Relaxed structures: CaYAgIn

In CaYAgIn, every In atom was replaced by Zn or Ga. Each began in the structure of CaYAgIn, and the atoms and the lattice relaxed within its symmetry.

CaYAgIn (F-43m), relaxed in OFR2 (VASP):
{"group": "F-43m", "cell": {"a": 7.372}, "sites": [["Ag", "4c", 0.25, 0.25, 0.25], ["Ca", "4a", 0, 0, 0], ["In", "4d", 0.25, 0.25, 0.75], ["Y", "4b", 0, 0, 0.5]]}

CaYAgIn (F-43m), relaxed in vdW-DF-C09 (SIESTA):
{"group": "F-43m", "cell": {"a": 7.341}, "sites": [["Ag", "4c", 0.25, 0.25, 0.25], ["Ca", "4a", 0, 0, 0], ["In", "4d", 0.25, 0.25, 0.75], ["Y", "4b", 0, 0, 0.5]]}

CaYAgZn (F-43m), relaxed in PBEsol (our DFT code):
{"group": "F-43m", "cell": {"a": 7.151}, "sites": [["Ag", "4c", 0.25, 0.25, 0.25], ["Ca", "4a", 0, 0, 0], ["Y", "4b", 0, 0, 0.5], ["Zn", "4d", 0.25, 0.25, 0.75]]}

CaYAgZn (F-43m), relaxed in r2SCAN+rVV10 (our DFT code):
{"group": "F-43m", "cell": {"a": 7.197}, "sites": [["Ag", "4c", 0.25, 0.25, 0.25], ["Ca", "4a", 0, 0, 0], ["Y", "4b", 0, 0, 0.5], ["Zn", "4d", 0.25, 0.25, 0.75]]}

CaYAgZn (F-43m), relaxed in vdW-DF-C09 (SIESTA):
{"group": "F-43m", "cell": {"a": 7.102}, "sites": [["Ag", "4c", 0.25, 0.25, 0.25], ["Ca", "4a", 0, 0, 0], ["Y", "4b", 0, 0, 0.5], ["Zn", "4d", 0.25, 0.25, 0.75]]}

CaYAgGa (F-43m), relaxed in PBEsol (our DFT code):
{"group": "F-43m", "cell": {"a": 7.165}, "sites": [["Ag", "4c", 0.25, 0.25, 0.25], ["Ca", "4a", 0, 0, 0], ["Ga", "4d", 0.25, 0.25, 0.75], ["Y", "4b", 0, 0, 0.5]]}

CaYAgGa (F-43m), relaxed in OFR2 (VASP):
{"group": "F-43m", "cell": {"a": 7.169}, "sites": [["Ag", "4c", 0.25, 0.25, 0.25], ["Ca", "4a", 0, 0, 0], ["Ga", "4d", 0.25, 0.25, 0.75], ["Y", "4b", 0, 0, 0.5]]}

CaYAgGa (F-43m), relaxed in r2SCAN+rVV10 (our DFT code):
{"group": "F-43m", "cell": {"a": 7.208}, "sites": [["Ag", "4c", 0.25, 0.25, 0.25], ["Ca", "4a", 0, 0, 0], ["Ga", "4d", 0.25, 0.25, 0.75], ["Y", "4b", 0, 0, 0.5]]}

CaYAgGa (F-43m), relaxed in vdW-DF-C09 (SIESTA):
{"group": "F-43m", "cell": {"a": 7.159}, "sites": [["Ag", "4c", 0.25, 0.25, 0.25], ["Ca", "4a", 0, 0, 0], ["Ga", "4d", 0.25, 0.25, 0.75], ["Y", "4b", 0, 0, 0.5]]}
